Relaxed structures: Mg2Cd2SeTe3

One point defect at a time was put into Mg2Cd2SeTe3: Cd vacancy (next to 2 Se and 2 Te); Te vacancy (site 2 of 2). The perfect cell has 32 atoms. Its lattice was held, and the atoms relaxed.

Mg2Cd2SeTe3 (Pmm2), relaxed in HSE06 (VASP):
{"group": "Pmm2", "cell": {"a": 4.534, "b": 9.072, "c": 6.346}, "sites": [["Cd", "1a", 0, 0, 0.977], ["Cd", "1b", 0, 0.5, 0.0062], ["Mg", "2h", 0.5, 0.2348, 0.5111], ["Se", "1c", 0.5, 0, 0.7422], ["Te", "1d", 0.5, 0.5, 0.7397], ["Te", "2g", 0, 0.2427, 0.2563]]}

A neutral Cd vacancy (next to 2 Se and 2 Te) in Mg2Cd2SeTe3 (Pmm2), 32-atom cell, spin-polarized, relaxed in HSE06 (VASP):
{"group": "Fmm2", "cell": {"a": 18.134, "b": 18.144, "c": 12.691}, "sites": [["Cd", "4a", 0, 0, 0.5005], ["Cd", "8b", 0.25, 0.25, 0.4925], ["Cd", "8c", 0, 0.2275, 0.5257], ["Cd", "8d", 0.2421, 0, 0.0146], ["Mg", "16e", 0.1238, 0.1088, 0.7416], ["Mg", "16e", 0.1293, 0.1123, 0.2423], ["Se", "8d", 0.1222, 0, 0.1272], ["Se", "8d", 0.1262, 0, 0.6137], ["Te", "8c", 0, 0.0766, 0.87], ["Te", "8c", 0, 0.1246, 0.3649], ["Te", "16e", 0.1286, 0.248, 0.6372], ["Te", "16e", 0.2469, 0.1207, 0.8716]]}

A neutral Cd vacancy (next to 2 Se and 2 Te) in Mg2Cd2SeTe3 (Pmm2), 32-atom cell, spin-polarized, relaxed in PBEsol (VASP):
{"group": "Fmm2", "cell": {"a": 18.022, "b": 18.07, "c": 12.586}, "sites": [["Cd", "4a", 0, 0, 0.5017], ["Cd", "8b", 0.25, 0.25, 0.4969], ["Cd", "8c", 0, 0.238, 0.9985], ["Cd", "8d", 0.2434, 0, 0.0164], ["Mg", "16e", 0.1212, 0.1128, 0.7432], ["Mg", "16e", 0.1267, 0.1129, 0.2437], ["Se", "8d", 0.1202, 0, 0.1242], ["Se", "8d", 0.125, 0, 0.6186], ["Te", "8c", 0, 0.0903, 0.8822], ["Te", "8c", 0, 0.1294, 0.3728], ["Te", "16e", 0.1243, 0.2493, 0.1319], ["Te", "16e", 0.2471, 0.1212, 0.8732]]}

A neutral Cd vacancy (next to 2 Se and 2 Te) in Mg2Cd2SeTe3 (Pmm2), 32-atom cell, spin-polarized, relaxed in r2SCAN (VASP):
{"group": "Fmm2", "cell": {"a": 18.137, "b": 18.144, "c": 12.677}, "sites": [["Cd", "4a", 0, 0, 0.5012], ["Cd", "8b", 0.25, 0.25, 0.4926], ["Cd", "8c", 0, 0.23, 0.5234], ["Cd", "8d", 0.2419, 0, 0.0148], ["Mg", "16e", 0.1233, 0.109, 0.7419], ["Mg", "16e", 0.1291, 0.1124, 0.242], ["Se", "8d", 0.1217, 0, 0.1271], ["Se", "8d", 0.1262, 0, 0.6142], ["Te", "8c", 0, 0.0775, 0.8724], ["Te", "8c", 0, 0.1247, 0.365], ["Te", "16e", 0.1283, 0.2482, 0.6368], ["Te", "16e", 0.2469, 0.1207, 0.8715]]}

A neutral Te vacancy (site 2 of 2) in Mg2Cd2SeTe3 (Pmm2), 32-atom cell, relaxed in HSE06 (VASP):
{"group": "Fmm2", "cell": {"a": 18.134, "b": 18.144, "c": 12.691}, "sites": [["Cd", "8d", 0.0797, 0, 0.64], ["Cd", "8d", 0.1321, 0, 0.1276], ["Cd", "16e", 0.1285, 0.2463, 0.6311], ["Mg", "8c", 0, 0.132, 0.3674], ["Mg", "8c", 0, 0.1536, 0.8865], ["Mg", "16e", 0.2475, 0.1285, 0.3656], ["Se", "8b", 0.25, 0.25, 0.2548], ["Se", "8c", 0, 0.248, 0.2464], ["Te", "4a", 0, 0, 0.2503], ["Te", "8d", 0.2335, 0, 0.745], ["Te", "16e", 0.1233, 0.123, 0.4972], ["Te", "16e", 0.1273, 0.1276, 0.9961]]}

A neutral Te vacancy (site 2 of 2) in Mg2Cd2SeTe3 (Pmm2), 32-atom cell, relaxed in PBEsol (VASP):
{"group": "Fmm2", "cell": {"a": 18.022, "b": 18.07, "c": 12.586}, "sites": [["Cd", "8d", 0.0793, 0, 0.6439], ["Cd", "8d", 0.1321, 0, 0.1275], ["Cd", "16e", 0.1281, 0.2465, 0.6301], ["Mg", "8c", 0, 0.1331, 0.3681], ["Mg", "8c", 0, 0.1481, 0.8801], ["Mg", "16e", 0.247, 0.1282, 0.3657], ["Se", "8b", 0.25, 0.25, 0.2537], ["Se", "8c", 0, 0.2486, 0.2447], ["Te", "4a", 0, 0, 0.2506], ["Te", "8d", 0.2328, 0, 0.7436], ["Te", "16e", 0.123, 0.1214, 0.5004], ["Te", "16e", 0.1272, 0.1273, 0.9966]]}

A neutral Te vacancy (site 2 of 2) in Mg2Cd2SeTe3 (Pmm2), 32-atom cell, relaxed in r2SCAN (VASP):
{"group": "Fmm2", "cell": {"a": 18.137, "b": 18.144, "c": 12.677}, "sites": [["Cd", "8d", 0.0787, 0, 0.6412], ["Cd", "8d", 0.1324, 0, 0.1279], ["Cd", "16e", 0.1285, 0.2461, 0.6308], ["Mg", "8c", 0, 0.1322, 0.3672], ["Mg", "8c", 0, 0.1531, 0.8858], ["Mg", "16e", 0.2475, 0.1285, 0.3656], ["Se", "8b", 0.25, 0.25, 0.2551], ["Se", "8c", 0, 0.2481, 0.2463], ["Te", "4a", 0, 0, 0.2503], ["Te", "8d", 0.2332, 0, 0.7448], ["Te", "16e", 0.1233, 0.1226, 0.4973], ["Te", "16e", 0.1272, 0.1275, 0.9959]]}
